Relaxed structures: NbW2S6

A uniaxial stress strained a sheet of NbW2S6 along a shortest lattice vector. Positive strain is tensile. The atoms and the rest of the lattice relaxed, so that the only stress is the imposed one.

A sheet of NbW2S6, relaxed in LDA (GPAW):
9
Lattice="3.1865 0 0 -1.5933 8.2885 0 0 0 16.1509" pbc="T T F"
S 0 1.851 6.539
S 1.593 4.557 6.52
S 0 7.409 6.544
W 0 0.031 8.074
W 1.593 2.751 8.074
Nb 0 5.5 8.074
S 0 1.851 9.609
S 1.593 4.557 9.628
S 0 7.409 9.605

A sheet of NbW2S6, -2.4% uniaxial strain along a shortest lattice vector, relaxed in LDA (GPAW):
9
Lattice="3.1101 0 0 -1.555 8.3287 0 0 0 16.1509" pbc="T T F"
S 0 1.857 6.526
S 1.555 4.576 6.506
S 0 7.441 6.532
W 0 0.04 8.074
W 1.555 2.771 8.074
Nb 0 5.534 8.074
S 0 1.857 9.622
S 1.555 4.576 9.642
S 0 7.441 9.616

A sheet of NbW2S6, -1.2% uniaxial strain along a shortest lattice vector, relaxed in LDA (GPAW):
9
Lattice="3.1483 0 0 -1.5742 8.3097 0 0 0 16.1509" pbc="T T F"
S 0 1.854 6.533
S 1.574 4.567 6.513
S 0 7.426 6.538
W 0 0.035 8.074
W 1.574 2.762 8.074
Nb 0 5.518 8.074
S 0 1.854 9.615
S 1.574 4.567 9.635
S 0 7.426 9.61

A sheet of NbW2S6, +1.2% uniaxial strain along a shortest lattice vector, relaxed in LDA (GPAW):
9
Lattice="3.2248 0 0 -1.6124 8.2662 0 0 0 16.1509" pbc="T T F"
S 0 1.847 6.545
S 1.612 4.546 6.525
S 0 7.392 6.549
W 0 0.028 8.074
W 1.612 2.74 8.074
Nb 0 5.482 8.074
S 0 1.847 9.603
S 1.612 4.546 9.623
S 0 7.392 9.599

A sheet of NbW2S6, +2.4% uniaxial strain along a shortest lattice vector, relaxed in LDA (GPAW):
9
Lattice="3.263 0 0 -1.6315 8.2416 0 0 0 16.1509" pbc="T T F"
S 1.632 4.534 6.531
S 0 1.843 6.551
S 0 7.372 6.554
W 0 0.024 8.074
W 1.632 2.728 8.074
Nb 0 5.462 8.074
S 0 1.843 9.597
S 1.632 4.534 9.617
S 0 7.372 9.594

A sheet of NbW2S6, +2.4% uniaxial strain along a shortest lattice vector, other dimensions held, relaxed in LDA (GPAW):
9
Lattice="3.263 0 0 -1.6315 8.2886 0 0 0 16.1509" pbc="T T F"
S 1.632 4.558 6.534
S 0 1.853 6.555
S 0 7.414 6.557
W 0 0.026 8.074
W 1.632 2.746 8.074
Nb 0 5.495 8.074
S 0 1.853 9.593
S 1.632 4.558 9.614
S 0 7.414 9.591
